Relaxed structures: Y4RuCu2Zn

In Y4RuCu2Zn, one Cu atom in 8 was replaced by Fe, Co or Cd. All runs used one cell of 32 atoms, in which the atoms and the lattice relaxed.

Y4RuCu2Zn (R-3m), relaxed in HISS:
{"group": "R-3m", "cell": {"a": 4.936, "c": 24.171}, "sites": [["Cu", "6c", 0, 0, 0.2487], ["Ru", "3a", 0, 0, 0], ["Y", "6c", 0, 0, 0.1196], ["Y", "6c", 0, 0, 0.3707], ["Zn", "3b", 0, 0, 0.5]]}

Y4RuCu2Zn (R-3m), relaxed in HSE06:
{"group": "R-3m", "cell": {"a": 4.939, "c": 24.122}, "sites": [["Cu", "6c", 0, 0, 0.2473], ["Ru", "3a", 0, 0, 0], ["Y", "6c", 0, 0, 0.1193], ["Y", "6c", 0, 0, 0.3705], ["Zn", "3b", 0, 0, 0.5]]}

Fe substituting for Cu in Y4RuCu2Zn (R-3m), 1 in 8, relaxed in r2SCAN:
{"group": "R3m", "cell": {"a": 9.804, "c": 23.975}, "sites": [["Cu", "3a", 0, 0, 0.7454], ["Cu", "9b", 0.167, 0.334, 0.0862], ["Cu", "9b", 0.1676, 0.3352, 0.5812], ["Fe", "3a", 0, 0, 0.2488], ["Ru", "3a", 0, 0, 0.9997], ["Ru", "9b", 0.1671, 0.3343, 0.3336], ["Y", "3a", 0, 0, 0.1236], ["Y", "3a", 0, 0, 0.3698], ["Y", "3a", 0, 0, 0.6271], ["Y", "3a", 0, 0, 0.8802], ["Y", "9b", 0.0053, 0.5026, 0.8799], ["Y", "9b", 0.1677, 0.3353, 0.4538], ["Y", "9b", 0.1677, 0.3354, 0.7047], ["Y", "9b", 0.1691, 0.3381, 0.9615], ["Zn", "3a", 0, 0, 0.4984], ["Zn", "9b", 0.1692, 0.3384, 0.8347]]}

Fe substituting for Cu in Y4RuCu2Zn (R-3m), 1 in 8, relaxed in PBEsol:
{"group": "R3m", "cell": {"a": 9.698, "c": 23.685}, "sites": [["Cu", "3a", 0, 0, 0.7476], ["Cu", "9b", 0.1667, 0.3334, 0.0867], ["Cu", "9b", 0.1673, 0.3346, 0.5805], ["Fe", "3a", 0, 0, 0.2484], ["Ru", "3a", 0, 0, 0.9999], ["Ru", "9b", 0.1675, 0.335, 0.3338], ["Y", "3a", 0, 0, 0.1241], ["Y", "3a", 0, 0, 0.3695], ["Y", "3a", 0, 0, 0.6272], ["Y", "3a", 0, 0, 0.8802], ["Y", "9b", 0.0067, 0.5034, 0.88], ["Y", "9b", 0.1671, 0.3343, 0.4538], ["Y", "9b", 0.1678, 0.3356, 0.7046], ["Y", "9b", 0.1689, 0.3379, 0.9614], ["Zn", "3a", 0, 0, 0.499], ["Zn", "9b", 0.1679, 0.3357, 0.834]]}

Fe substituting for Cu in Y4RuCu2Zn (R-3m), 1 in 8, relaxed in HISS:
{"group": "R3m", "cell": {"a": 9.843, "c": 24.17}, "sites": [["Cu", "3a", 0, 0, 0.7426], ["Cu", "9b", 0.167, 0.3339, 0.0854], ["Cu", "9b", 0.1678, 0.3356, 0.5821], ["Fe", "3a", 0, 0, 0.2501], ["Ru", "3a", 0, 0, 0.9999], ["Ru", "9b", 0.0008, 0.5004, 0.9998], ["Y", "3a", 0, 0, 0.1228], ["Y", "3a", 0, 0, 0.3697], ["Y", "3a", 0, 0, 0.6277], ["Y", "3a", 0, 0, 0.8811], ["Y", "9b", 0.0047, 0.5023, 0.8807], ["Y", "9b", 0.1673, 0.3345, 0.7041], ["Y", "9b", 0.1685, 0.337, 0.4529], ["Y", "9b", 0.1693, 0.3386, 0.9621], ["Zn", "3a", 0, 0, 0.498], ["Zn", "9b", 0.1706, 0.3413, 0.8357]]}

Fe substituting for Cu in Y4RuCu2Zn (R-3m), 1 in 8, relaxed in HSE06:
{"group": "R3m", "cell": {"a": 9.847, "c": 24.115}, "sites": [["Cu", "3a", 0, 0, 0.7445], ["Cu", "9b", 0.0003, 0.5001, 0.7532], ["Cu", "9b", 0.1674, 0.3349, 0.5806], ["Fe", "3a", 0, 0, 0.2499], ["Ru", "3a", 0, 0, 0.0001], ["Ru", "9b", 0.0006, 0.5003, 0.9999], ["Y", "3a", 0, 0, 0.1231], ["Y", "3a", 0, 0, 0.3695], ["Y", "3a", 0, 0, 0.6278], ["Y", "3a", 0, 0, 0.8816], ["Y", "9b", 0.0061, 0.503, 0.8809], ["Y", "9b", 0.1675, 0.335, 0.7038], ["Y", "9b", 0.1679, 0.3358, 0.4526], ["Y", "9b", 0.1693, 0.3385, 0.9621], ["Zn", "3a", 0, 0, 0.4985], ["Zn", "9b", 0.1697, 0.3393, 0.8351]]}

Co substituting for Cu in Y4RuCu2Zn (R-3m), 1 in 8, relaxed in r2SCAN:
{"group": "R3m", "cell": {"a": 9.806, "c": 23.963}, "sites": [["Co", "3a", 0, 0, 0.2498], ["Cu", "3a", 0, 0, 0.7481], ["Cu", "9b", 0.0007, 0.5003, 0.7526], ["Cu", "9b", 0.167, 0.3339, 0.5809], ["Ru", "3a", 0, 0, 0.0001], ["Ru", "9b", 0.1669, 0.3338, 0.3335], ["Y", "3a", 0, 0, 0.1229], ["Y", "3a", 0, 0, 0.3699], ["Y", "3a", 0, 0, 0.6274], ["Y", "3a", 0, 0, 0.8802], ["Y", "9b", 0.0002, 0.5001, 0.1206], ["Y", "9b", 0.0063, 0.5031, 0.8799], ["Y", "9b", 0.1674, 0.3347, 0.7047], ["Y", "9b", 0.1683, 0.3366, 0.9616], ["Zn", "3a", 0, 0, 0.4995], ["Zn", "9b", 0.1672, 0.3343, 0.8336]]}

Co substituting for Cu in Y4RuCu2Zn (R-3m), 1 in 8, relaxed in PBEsol:
{"group": "R3m", "cell": {"a": 9.702, "c": 23.679}, "sites": [["Co", "3a", 0, 0, 0.2494], ["Cu", "3a", 0, 0, 0.7508], ["Cu", "9b", 0.0003, 0.5002, 0.2467], ["Cu", "9b", 0.0016, 0.5008, 0.7531], ["Ru", "3a", 0, 0, 0.0006], ["Ru", "9b", 0.167, 0.3341, 0.3335], ["Y", "3a", 0, 0, 0.1233], ["Y", "3a", 0, 0, 0.3698], ["Y", "3a", 0, 0, 0.6279], ["Y", "3a", 0, 0, 0.8803], ["Y", "9b", 0.001, 0.5005, 0.1204], ["Y", "9b", 0.0072, 0.5036, 0.8799], ["Y", "9b", 0.1674, 0.3349, 0.7045], ["Y", "9b", 0.1683, 0.3366, 0.9615], ["Zn", "3a", 0, 0, 0.5002], ["Zn", "9b", 0.0015, 0.5007, 0.4996]]}

Co substituting for Cu in Y4RuCu2Zn (R-3m), 1 in 8, relaxed in HISS:
{"group": "R3m", "cell": {"a": 9.834, "c": 24.158}, "sites": [["Co", "3a", 0, 0, 0.2516], ["Cu", "3a", 0, 0, 0.7445], ["Cu", "9b", 0.0002, 0.5001, 0.7519], ["Cu", "9b", 0.1673, 0.3346, 0.5818], ["Ru", "3a", 0, 0, 0.0001], ["Ru", "9b", 0.0011, 0.5006, 0.9998], ["Y", "3a", 0, 0, 0.1221], ["Y", "3a", 0, 0, 0.3696], ["Y", "3a", 0, 0, 0.6276], ["Y", "3a", 0, 0, 0.8813], ["Y", "9b", 0.0076, 0.5038, 0.8806], ["Y", "9b", 0.1671, 0.3342, 0.7042], ["Y", "9b", 0.1671, 0.3343, 0.4532], ["Y", "9b", 0.1686, 0.3373, 0.9622], ["Zn", "3a", 0, 0, 0.4988], ["Zn", "9b", 0.1682, 0.3364, 0.8344]]}

Co substituting for Cu in Y4RuCu2Zn (R-3m), 1 in 8, relaxed in HSE06:
{"group": "R3m", "cell": {"a": 9.842, "c": 24.108}, "sites": [["Co", "3a", 0, 0, 0.2511], ["Cu", "3a", 0, 0, 0.7467], ["Cu", "9b", 0.0009, 0.5005, 0.7531], ["Cu", "9b", 0.167, 0.334, 0.5804], ["Ru", "3a", 0, 0, 0.0003], ["Ru", "9b", 0.0008, 0.5004, 0.9999], ["Y", "3a", 0, 0, 0.1221], ["Y", "3a", 0, 0, 0.3695], ["Y", "3a", 0, 0, 0.628], ["Y", "3a", 0, 0, 0.8817], ["Y", "9b", 0, 0.5, 0.1196], ["Y", "9b", 0.0078, 0.5039, 0.8808], ["Y", "9b", 0.1673, 0.3347, 0.7039], ["Y", "9b", 0.1686, 0.3371, 0.9623], ["Zn", "3a", 0, 0, 0.4993], ["Zn", "9b", 0.1674, 0.3349, 0.8339]]}

Cd substituting for Cu in Y4RuCu2Zn (R-3m), 1 in 8, relaxed in r2SCAN:
{"group": "R3m", "cell": {"a": 9.877, "c": 24.114}, "sites": [["Cd", "3a", 0, 0, 0.2452], ["Cu", "3a", 0, 0, 0.75], ["Cu", "9b", 0.1682, 0.3364, 0.0873], ["Cu", "9b", 0.1689, 0.3377, 0.5816], ["Ru", "3a", 0, 0, 0.998], ["Ru", "9b", 0.0003, 0.5001, 0.9999], ["Y", "3a", 0, 0, 0.116], ["Y", "3a", 0, 0, 0.3739], ["Y", "3a", 0, 0, 0.6297], ["Y", "3a", 0, 0, 0.8782], ["Y", "9b", 0.0018, 0.5009, 0.3714], ["Y", "9b", 0.005, 0.5025, 0.6301], ["Y", "9b", 0.1687, 0.3373, 0.4535], ["Y", "9b", 0.1735, 0.347, 0.2123], ["Zn", "3a", 0, 0, 0.4975], ["Zn", "9b", 0.1704, 0.3408, 0.8345]]}

Cd substituting for Cu in Y4RuCu2Zn (R-3m), 1 in 8, relaxed in PBEsol:
{"group": "R3m", "cell": {"a": 9.773, "c": 23.824}, "sites": [["Cd", "3a", 0, 0, 0.2447], ["Cu", "3a", 0, 0, 0.7508], ["Cu", "9b", 0.1683, 0.3366, 0.0881], ["Cu", "9b", 0.169, 0.3379, 0.5808], ["Ru", "3a", 0, 0, 0.9977], ["Ru", "9b", 0.0005, 0.5003, 0.9999], ["Y", "3a", 0, 0, 0.1158], ["Y", "3a", 0, 0, 0.3738], ["Y", "3a", 0, 0, 0.6297], ["Y", "3a", 0, 0, 0.878], ["Y", "9b", 0.0017, 0.5009, 0.3713], ["Y", "9b", 0.0049, 0.5024, 0.6302], ["Y", "9b", 0.1685, 0.3371, 0.4534], ["Y", "9b", 0.1734, 0.3467, 0.2124], ["Zn", "3a", 0, 0, 0.4976], ["Zn", "9b", 0.1705, 0.3409, 0.8345]]}

Cd substituting for Cu in Y4RuCu2Zn (R-3m), 1 in 8, relaxed in HISS:
{"group": "R3m", "cell": {"a": 9.913, "c": 24.292}, "sites": [["Cd", "3a", 0, 0, 0.2459], ["Cu", "3a", 0, 0, 0.7484], ["Cu", "9b", 0.168, 0.3359, 0.0861], ["Cu", "9b", 0.1689, 0.3378, 0.5828], ["Ru", "3a", 0, 0, 0.9985], ["Ru", "9b", 0.0001, 0.5001, 0.9999], ["Y", "3a", 0, 0, 0.1159], ["Y", "3a", 0, 0, 0.3734], ["Y", "3a", 0, 0, 0.63], ["Y", "3a", 0, 0, 0.8794], ["Y", "9b", 0.0017, 0.5009, 0.3709], ["Y", "9b", 0.0044, 0.5022, 0.6304], ["Y", "9b", 0.1686, 0.3371, 0.4528], ["Y", "9b", 0.1734, 0.3467, 0.213], ["Zn", "3a", 0, 0, 0.4974], ["Zn", "9b", 0.1704, 0.3407, 0.8346]]}

Cd substituting for Cu in Y4RuCu2Zn (R-3m), 1 in 8, relaxed in HSE06:
{"group": "R3m", "cell": {"a": 9.921, "c": 24.234}, "sites": [["Cd", "3a", 0, 0, 0.2449], ["Cu", "3a", 0, 0, 0.7501], ["Cu", "9b", 0.168, 0.3361, 0.0876], ["Cu", "9b", 0.1691, 0.3381, 0.5814], ["Ru", "3a", 0, 0, 0.9981], ["Ru", "9b", 0.0002, 0.5001, 0.9999], ["Y", "3a", 0, 0, 0.1152], ["Y", "3a", 0, 0, 0.3732], ["Y", "3a", 0, 0, 0.6304], ["Y", "3a", 0, 0, 0.8794], ["Y", "9b", 0.0017, 0.5008, 0.3706], ["Y", "9b", 0.0042, 0.5021, 0.6306], ["Y", "9b", 0.1685, 0.3369, 0.4525], ["Y", "9b", 0.1734, 0.3467, 0.2134], ["Zn", "3a", 0, 0, 0.4976], ["Zn", "9b", 0.1703, 0.3407, 0.8344]]}
